Relaxed structures: Cr2TiNbN4

In Cr2TiNbN4, one N atom in 16 (site 5 of 8) was replaced by C, S or Cl. All runs used one cell of 32 atoms, in which the atoms and the lattice relaxed.

Cr2TiNbN4 (P1), spin-polarized, relaxed in PBEsol:
32
Lattice="-2.9803 -5.1184 -0.0084 -2.9804 5.1184 0.0086 1.4905 -0.8689 -9.6452" pbc="T T T"
Cr -1.49 -5.952 -9.552
Cr -2.98 -3.388 -9.552
Cr 0.001 -3.388 -9.552
Cr -1.49 -0.834 -9.543
N -1.49 -4.278 -8.414
N -2.98 -1.719 -8.406
N 0 -1.719 -8.406
N -1.49 0.84 -8.405
Cr -1.49 -2.603 -7.252
Cr -2.98 -0.04 -7.248
Cr 0.001 -0.04 -7.248
Cr -1.49 2.515 -7.243
N -2.98 -3.423 -6.126
N -4.47 -0.864 -6.125
N -1.49 -0.864 -6.125
N -2.98 1.696 -6.117
Ti -1.49 -4.262 -4.884
Ti -2.98 -1.699 -4.883
Ti 0 -1.699 -4.883
Ti -1.49 0.857 -4.875
N -1.49 -2.567 -3.744
N -2.98 -0.012 -3.748
N 0.001 -0.012 -3.748
N -1.49 2.551 -3.736
Nb -2.981 -3.441 -2.425
Nb -4.47 -0.86 -2.421
Nb -1.489 -0.86 -2.421
Nb -2.981 1.678 -2.416
N -2.98 -1.712 -1.044
N -4.471 0.849 -1.03
N -1.49 0.849 -1.03
N -2.98 3.406 -1.035

C substituting for N (site 5 of 8) in Cr2TiNbN4 (P1), 1 in 16, spin-polarized, relaxed in PBEsol:
32
Lattice="-2.9826 -5.1286 -0.0207 -2.9869 5.131 0.0186 1.4894 -0.892 -9.6212" pbc="T T T"
Cr -1.503 -5.993 -9.607
Cr -0.002 1.615 -9.575
Cr -0.003 -3.332 -9.462
Cr -1.487 -0.808 -9.545
N -1.474 -4.321 -8.4
N -2.982 -1.786 -8.403
N -0.005 -1.69 -8.351
N -1.515 0.838 -8.364
Cr -1.492 -2.629 -7.281
Cr -2.988 -0.145 -7.267
Cr -0.006 0.024 -7.181
Cr -1.495 2.552 -7.23
N -2.986 -3.42 -6.1
N -4.483 -0.869 -6.108
N -1.489 -0.88 -6.125
N -2.982 1.68 -6.104
Ti -2.974 -1.709 -4.898
Ti -0.007 -1.707 -4.907
Ti -1.503 0.843 -4.864
Ti -4.459 0.852 -4.862
N -2.969 -0.027 -3.756
N -1.486 -2.574 -3.743
N -0.016 -0.038 -3.726
N -1.5 2.551 -3.676
Nb -2.953 -3.49 -2.406
Nb -1.529 -0.888 -2.402
Nb -4.45 -0.805 -2.405
Nb -3.023 1.624 -2.386
C -1.494 0.827 -1.057
N -2.994 -1.724 -1.027
N -4.481 0.882 -0.969
N -2.983 3.401 -1.046

S substituting for N (site 5 of 8) in Cr2TiNbN4 (P1), 1 in 16, spin-polarized, relaxed in PBEsol:
32
Lattice="-2.9938 -5.1462 -0.0131 -2.9936 5.1461 0.0137 1.4977 -0.8829 -9.8168" pbc="T T T"
Cr -2.991 1.68 -9.773
Cr -2.99 -3.165 -9.632
Cr -4.241 -0.965 -9.599
Cr -1.754 -0.97 -9.609
N -1.493 -4.303 -8.571
N 0.006 -1.791 -8.553
N -1.5 0.837 -8.557
N -2.995 -1.719 -8.308
Cr -1.459 -2.658 -7.364
Cr -0.001 -0.095 -7.439
Cr -1.537 2.478 -7.351
Cr -2.988 0.113 -7.331
N -2.994 -3.483 -6.235
N -4.492 -0.861 -6.238
N -1.493 -0.86 -6.239
N -2.994 1.722 -6.184
Ti -1.513 -4.308 -4.998
Ti -3.014 -1.709 -5.033
Ti 0.025 -1.704 -4.993
Ti -1.482 0.857 -4.993
N -1.505 -2.577 -3.969
N -2.982 -0.009 -3.811
N -0.011 -0.005 -3.803
N -1.488 2.539 -3.845
Nb -2.91 -3.359 -2.582
Nb -3.076 1.787 -2.574
Nb -1.496 -1.011 -2.548
Nb -4.488 -0.924 -2.507
N -4.491 0.817 -1.085
N -3.01 -1.697 -1.042
N -2.975 3.451 -1.029
S -1.501 0.853 -0.912

Cl substituting for N (site 5 of 8) in Cr2TiNbN4 (P1), 1 in 16, spin-polarized, relaxed in PBEsol:
32
Lattice="-2.9932 -5.1501 -0.0011 -2.9935 5.1503 0.0007 1.4962 -0.8597 -9.8462" pbc="T T T"
Cr -2.99 -3.108 -9.634
Cr -4.353 -0.997 -9.502
Cr -1.629 -1.024 -9.51
N -1.502 -4.28 -8.614
N -1.495 0.857 -8.615
N 0.003 -1.784 -8.549
N -2.995 -1.694 -8.333
Cr -0.004 -0.062 -7.48
Cr -2.992 0.132 -7.366
Cr -1.479 -2.685 -7.33
Cr -1.513 2.433 -7.336
N -4.494 -0.851 -6.273
N -1.495 -0.845 -6.271
N -2.995 -3.476 -6.245
N -2.991 1.732 -6.205
Ti -3.019 -1.664 -5.059
Ti -1.512 -4.299 -5.038
Ti 0.024 -1.661 -5.029
Ti -1.485 0.89 -5.009
N -1.505 -2.556 -3.997
N -2.983 0.005 -3.844
N -0.012 0.009 -3.847
N -1.49 2.572 -3.835
Nb -2.845 -3.392 -2.594
Nb -1.49 -1.001 -2.589
Nb -3.139 1.77 -2.596
Nb -4.499 -0.864 -2.502
N -3.014 -1.682 -1.059
N -4.485 0.833 -1.078
Cl -1.504 0.896 -0.976
N -2.974 3.475 -1.049
Cr -4.49 2.557 -0.026
